Tetragonal Ir8Si from first principles

Ir8Si was modelled from Ni8Si (I4/mmm) by replacing Ni by Ir.

We optimised the atoms and lattice with plane-wave r2SCAN in our DFT code, keeping the symmetry. For comparison we relaxed it with the hybrid HSE06 (our DFT code), PBEsol (our DFT code) and the machine-learned potential MACE-MPA-0.

Computing times, on virtual CPUs of a shared AMD EPYC server
Method | k-points | One run
r2SCAN (our DFT code) | 10×10×10 | 92 s on 1 CPU
PBEsol (our DFT code) | 10×10×10 | 60 s on 1 CPU
r2SCAN (our DFT code, second run) | 10×10×10 | 2.4 min on 4 CPUs
MN15-L (VASP) | 10×10×10 | not given
HSE06 (our DFT code) | 10×10×10 | 64 s on 16 CPUs
HSEsol (our DFT code) | 10×10×10 | 92 s on 16 CPUs
MACE-MPA-0 | n/a | under 1 s on 1 CPU
One run is the wall time to compute the 9-atom cell from scratch, at fixed geometry with those k-points, plus any analysis of its bands, orbitals and charges, which differs between methods.

HSE06 tends to make a metal's bands too wide and its moments too large, so a GGA is often nearer to measurement. The density of states is a broadened average over interpolated bands, and can be 20% or more from the value at the Fermi level itself.

Tetragonal, I4/mmm (No. 139), with a = 8.086 Å, c = 3.866 Å
Si 2a (0, 0, 0)
Ir 8h (0.332, 0.332, 0), 8i (0, 0.328, 0)

Property | r2SCAN | HSE06 | PBEsol | MACE-MPA-0
Formation energy (eV/atom) | 0.009 | −0.022 | −0.008 | −0.034
Volume per atom (Å³) | 14.04 | 13.89 | 13.90 | 14.23
Bulk modulus (GPa) | 346 | n/a | 354 | 384
Density of states at E_F (states/eV per atom) | 1.10 | 0.79 | 1.11 | n/a
Shear modulus (GPa) | 118 | n/a | 133 | 134
Debye temperature from elasticity (K) | 333 | n/a | 351 | 354
Highest phonon at Γ (cm⁻¹) | n/a | n/a | 238 | 180

It has no band gap in r2SCAN, and the states at the Fermi level are mainly Ir d. It has none in HSE06 or HSEsol either.

At 0 K, PBEsol finds no imaginary vibration at the zone centre.